Orthorhombic ErGdIr2Ge4 from first principles

The starting structure is that of TmLaIr2Ge4 (Immm), with Tm replaced by Gd, and La replaced by Er.

VASP relaxed the atoms and the lattice in PBE+U, with PBE PAW potentials (Ge_d, Gd, Er_3, Ir), a 520 eV cutoff, Gaussian smearing of 0.1 eV, U = 6 eV on Gd f and 6×6×6 k-points along the computed cell's own vectors. The spins are collinear and spin–orbit coupling is left out, so no moment has an orbital part. An atom's moment is the part within a sphere round it, so the atoms' moments needn't add up to the cell's. In a test, a search of spin orders like the one below ended with antiparallel spins for three in four known antiferromagnets, and with parallel ones for seven in eight ferromagnets.

Computing times, on virtual CPUs of a shared Intel Xeon server
Method | k-points | Work | Runs | Total CPU time
PBE+U (VASP) | 6×6×6 | 1 cell of 16 atoms, relaxed | 5 | 15 h
A total includes any relaxation, mostly from another method's geometry, and further runs for band edges, spin states, other properties or references, whose cells and meshes can differ.

The 4f electrons of Er are frozen in the core, as in Er³⁺, so no computed moment includes theirs. By Hund's rules the free ion has 9 μB, from spin and orbit together, and a crystal's field can lower that. The PBE+U formation energy is against the pure elements, each relaxed by the same method, and has no fitted corrections. In a test on known compounds, such values lay typically 0.05 eV per atom from measured enthalpies, and over 0.18 in one case of ten. It doesn't show whether the crystal is stable against other compounds.

Net spin moment of the 16-atom cell, without the 4f electrons of Er: PBE+U gives 0.00 μB
Formation energy: PBE+U gives −0.766 eV/atom
Volume: PBE+U gives 19.33 Å³ per atom

In PBE+U the state given has antiparallel spins that cancel, and no gap or one of under 0.1 eV. Its spins started with sizes of 7 μB on Gd. The crystal was first relaxed from a start with parallel spins, and one other pattern of signs was then tried at that geometry. That lay 1 meV per atom of Gd below the first state, so it was relaxed in its turn and is the one given. The first had parallel spins, with a net moment of 14.15 μB for this cell. So small a difference leaves the true order open. The relaxation kept the symmetry of the atoms and their starting spins. Any distortions of under 0.02 Å were then averaged out.

The crystal is orthorhombic (Immm). Its 16-atom cell in extended XYZ format, in Å:
16
Lattice="-4.2727 0 0 0 8.9453 0 2.1364 -4.4726 -8.0939" pbc="T T T"
Ge -2.136 3.099 -4.844
Ge 0 1.374 -3.25
Ge 0 -1.374 -3.25
Ge -2.136 5.847 -4.844
Ge -2.136 0 -1.258
Ge -2.136 4.473 -1.229
Ge 0 4.473 -6.836
Ge 0 0 -6.865
Gd 0 4.473 -3.318
Gd -2.136 0 -4.776
Er 0 2.331 0
Er 0 6.614 0
Ir 0 -2.24 -5.762
Ir -2.136 6.713 -2.332
Ir 0 2.24 -5.762
Ir -2.136 2.232 -2.332

Spin moments in μB, without the 4f electrons of Er, in the same order of atoms:
PBE+U: −0.01 0.01 0.01 −0.01 0.00 −0.01 0.00 0.01 6.90 −6.90 0.00 0.00 0.00 0.00 0.00 0.00